Relaxed structures: In4Al3N7

The amount of Pb in In4Al3N7 was varied, by putting it in place of one In atom (site 1 of 2) in cells of 28 and 14 atoms. In each cell the atoms and the lattice relaxed.

Pb substituting for In (site 1 of 2) in In4Al3N7 (I-4m2), 12.5% Pb, relaxed in r2SCAN:
28
Lattice="3.3471 3.3409 0 3.3437 -3.3375 0 -1.6736 -1.6705 -16.7714" pbc="T T T"
N -0.001 -1.665 -15.819
N 3.345 -1.672 -15.819
In 0 0 -14.461
In 3.345 0.002 -14.478
N 1.661 -3.338 -13.112
N 1.683 0.001 -13.112
Al 1.672 -1.669 -12.155
Al 1.674 1.67 -12.154
N 3.345 -1.721 -11.18
N -0.001 -1.616 -11.18
In 0 0 -9.749
Pb 3.345 0.002 -9.7
N 1.761 -3.339 -8.315
N 1.583 0.002 -8.315
In 1.672 -1.669 -6.968
In 1.674 1.67 -6.966
N 3.344 -1.66 -5.616
N 3.347 1.663 -5.616
Al 0 0 -4.651
Al 3.345 0.002 -4.643
N 1.67 0.001 -3.683
N 5.02 0.002 -3.683
In 1.672 -1.669 -2.332
In 1.674 1.67 -2.33
N 3.343 -1.668 -0.979
N 3.348 1.671 -0.979
Al 0 0 -0.016
Al 3.345 0.002 -0.015

Pb substituting for In (site 1 of 2) in In4Al3N7 (I-4m2), 12.5% Pb, relaxed in PBEsol:
28
Lattice="3.3501 3.3437 0 3.3467 -3.3403 0 -1.6751 -1.6719 -16.6935" pbc="T T T"
N -0.001 -1.667 -15.741
N 3.348 -1.674 -15.741
In 0 0 -14.394
In 3.348 0.002 -14.409
N 1.664 -3.341 -13.047
N 1.683 0.001 -13.047
Al 1.673 -1.67 -12.096
Al 1.675 1.672 -12.095
N 3.348 -1.717 -11.118
N -0.001 -1.623 -11.118
In 0 0 -9.702
Pb 3.348 0.002 -9.653
N 1.758 -3.342 -8.283
N 1.589 0.002 -8.283
In 1.673 -1.67 -6.939
In 1.675 1.672 -6.937
N 3.347 -1.662 -5.598
N 3.35 1.665 -5.598
Al 0 0 -4.631
Al 3.348 0.002 -4.623
N 1.672 0.001 -3.668
N 5.025 0.002 -3.668
In 1.673 -1.67 -2.322
In 1.675 1.672 -2.32
N 3.346 -1.669 -0.977
N 3.35 1.672 -0.977
Al 0 0 -0.015
Al 3.348 0.002 -0.015

Pb substituting for In (site 1 of 2) in In4Al3N7 (I-4m2), 25% Pb, spin-polarized, relaxed in r2SCAN:
14
Lattice="0 -3.3551 0 -3.3612 0 0 1.6806 -1.6775 -16.9083" pbc="T T T"
N 0 -1.678 -15.98
In 0 -3.355 -14.637
N -1.681 -3.355 -13.287
Al -1.681 -1.678 -12.336
N 0 -1.678 -11.372
Pb 0 -3.355 -9.8
N -1.681 -3.355 -8.288
In -1.681 -1.678 -6.943
N 0 -1.678 -5.594
Al 0 -3.355 -4.635
N -1.681 -3.355 -3.679
In -1.681 -1.678 -2.333
N 0 -1.678 -0.987
Al 0 -3.355 -0.032

Pb substituting for In (site 1 of 2) in In4Al3N7 (I-4m2), 25% Pb, spin-polarized, relaxed in PBEsol:
14
Lattice="0 -3.3577 0 -3.3663 0 0 1.6832 -1.6788 -16.8085" pbc="T T T"
N 0 -1.679 -15.882
In 0 -3.358 -14.548
N -1.683 -3.358 -13.205
Al -1.683 -1.679 -12.257
N 0 -1.679 -11.289
Pb 0 -3.358 -9.738
N -1.683 -3.358 -8.252
In -1.683 -1.679 -6.908
N 0 -1.679 -5.569
Al 0 -3.358 -4.612
N -1.683 -3.358 -3.659
In -1.683 -1.679 -2.322
N 0 -1.679 -0.985
Al 0 -3.358 -0.031
